Relaxed structures: Sc2TaVO8

Biaxial strain was applied to Sc2TaVO8 in the (001) plane. Positive strain is tensile. The atoms and the rest of the lattice relaxed, so that the only stress is the imposed one.

Sc2TaVO8 (I-4), -1.5% biaxial strain in the (001) plane, relaxed in r2SCAN:
{"group": "I-4", "cell": {"a": 4.861, "c": 10.656}, "sites": [["O", "8g", 0.1831, 0.7825, 0.8367], ["O", "8g", 0.192, 0.2304, 0.4138], ["Sc", "2a", 0, 0, 0], ["Sc", "2c", 0, 0.5, 0.25], ["Ta", "2d", 0, 0.5, 0.75], ["V", "2b", 0, 0, 0.5]]}

Sc2TaVO8 (I-4), -1.5% biaxial strain in the (001) plane, relaxed in PBEsol:
{"group": "I-4", "cell": {"a": 4.845, "c": 10.575}, "sites": [["O", "8g", 0.1846, 0.7837, 0.8377], ["O", "8g", 0.1946, 0.2288, 0.4125], ["Sc", "2a", 0, 0, 0], ["Sc", "2c", 0, 0.5, 0.25], ["Ta", "2d", 0, 0.5, 0.75], ["V", "2b", 0, 0, 0.5]]}

Sc2TaVO8 (I-4), -1.5% biaxial strain in the (001) plane, relaxed in r2SCAN+rVV10:
{"group": "I-4", "cell": {"a": 4.85, "c": 10.601}, "sites": [["O", "8g", 0.1838, 0.7825, 0.8374], ["O", "8g", 0.1927, 0.2299, 0.413], ["Sc", "2a", 0, 0, 0], ["Sc", "2c", 0, 0.5, 0.25], ["Ta", "2d", 0, 0.5, 0.75], ["V", "2b", 0, 0, 0.5]]}

Sc2TaVO8 (I-4), +1.5% biaxial strain in the (001) plane, relaxed in r2SCAN:
{"group": "I-4", "cell": {"a": 5.009, "c": 10.421}, "sites": [["O", "8g", 0.1759, 0.7804, 0.8377], ["O", "8g", 0.1823, 0.2315, 0.4126], ["Sc", "2a", 0, 0, 0], ["Sc", "2c", 0, 0.5, 0.25], ["Ta", "2d", 0, 0.5, 0.75], ["V", "2b", 0, 0, 0.5]]}

Sc2TaVO8 (I-4), +1.5% biaxial strain in the (001) plane, relaxed in PBEsol:
{"group": "I-4", "cell": {"a": 4.993, "c": 10.344}, "sites": [["O", "8g", 0.1777, 0.7816, 0.8384], ["O", "8g", 0.1854, 0.23, 0.4115], ["Sc", "2a", 0, 0, 0], ["Sc", "2c", 0, 0.5, 0.25], ["Ta", "2d", 0, 0.5, 0.75], ["V", "2b", 0, 0, 0.5]]}

Sc2TaVO8 (I-4), +1.5% biaxial strain in the (001) plane, relaxed in r2SCAN+rVV10:
{"group": "I-4", "cell": {"a": 4.998, "c": 10.374}, "sites": [["O", "8g", 0.177, 0.7805, 0.8381], ["O", "8g", 0.1837, 0.2309, 0.4121], ["Sc", "2a", 0, 0, 0], ["Sc", "2c", 0, 0.5, 0.25], ["Ta", "2d", 0, 0.5, 0.75], ["V", "2b", 0, 0, 0.5]]}

Sc2TaVO8 (I-4), +3% biaxial strain in the (001) plane, relaxed in r2SCAN:
{"group": "I-4", "cell": {"a": 5.083, "c": 10.314}, "sites": [["O", "8g", 0.1699, 0.7786, 0.8389], ["O", "8g", 0.174, 0.2334, 0.4115], ["Sc", "2a", 0, 0, 0], ["Sc", "2c", 0, 0.5, 0.25], ["Ta", "2d", 0, 0.5, 0.75], ["V", "2b", 0, 0, 0.5]]}

Sc2TaVO8 (I-4), +3% biaxial strain in the (001) plane, relaxed in PBEsol:
{"group": "I-4", "cell": {"a": 5.067, "c": 10.241}, "sites": [["O", "8g", 0.1718, 0.7797, 0.8396], ["O", "8g", 0.1768, 0.2322, 0.4105], ["Sc", "2a", 0, 0, 0], ["Sc", "2c", 0, 0.5, 0.25], ["Ta", "2d", 0, 0.5, 0.75], ["V", "2b", 0, 0, 0.5]]}

Sc2TaVO8 (I-4), +3% biaxial strain in the (001) plane, relaxed in r2SCAN+rVV10:
{"group": "I-4", "cell": {"a": 5.071, "c": 10.272}, "sites": [["O", "8g", 0.1714, 0.7788, 0.8392], ["O", "8g", 0.1759, 0.2326, 0.4111], ["Sc", "2a", 0, 0, 0], ["Sc", "2c", 0, 0.5, 0.25], ["Ta", "2d", 0, 0.5, 0.75], ["V", "2b", 0, 0, 0.5]]}

Sc2TaVO8 (I-4), +3% biaxial strain in the (001) plane, other dimensions held, relaxed in r2SCAN:
{"group": "I-4", "cell": {"a": 5.083, "c": 10.533}, "sites": [["O", "8g", 0.1701, 0.7792, 0.8369], ["O", "8g", 0.1748, 0.2339, 0.4136], ["Sc", "2a", 0, 0, 0], ["Sc", "2c", 0, 0.5, 0.25], ["Ta", "2d", 0, 0.5, 0.75], ["V", "2b", 0, 0, 0.5]]}

Sc2TaVO8 (I-4), +3% biaxial strain in the (001) plane, other dimensions held, relaxed in PBEsol:
{"group": "I-4", "cell": {"a": 5.067, "c": 10.453}, "sites": [["O", "8g", 0.1715, 0.7804, 0.8377], ["O", "8g", 0.1771, 0.2329, 0.4125], ["Sc", "2a", 0, 0, 0], ["Sc", "2c", 0, 0.5, 0.25], ["Ta", "2d", 0, 0.5, 0.75], ["V", "2b", 0, 0, 0.5]]}

Sc2TaVO8 (I-4), +3% biaxial strain in the (001) plane, other dimensions held, relaxed in r2SCAN+rVV10:
{"group": "I-4", "cell": {"a": 5.071, "c": 10.481}, "sites": [["O", "8g", 0.1713, 0.7794, 0.8374], ["O", "8g", 0.1763, 0.2333, 0.4131], ["Sc", "2a", 0, 0, 0], ["Sc", "2c", 0, 0.5, 0.25], ["Ta", "2d", 0, 0.5, 0.75], ["V", "2b", 0, 0, 0.5]]}
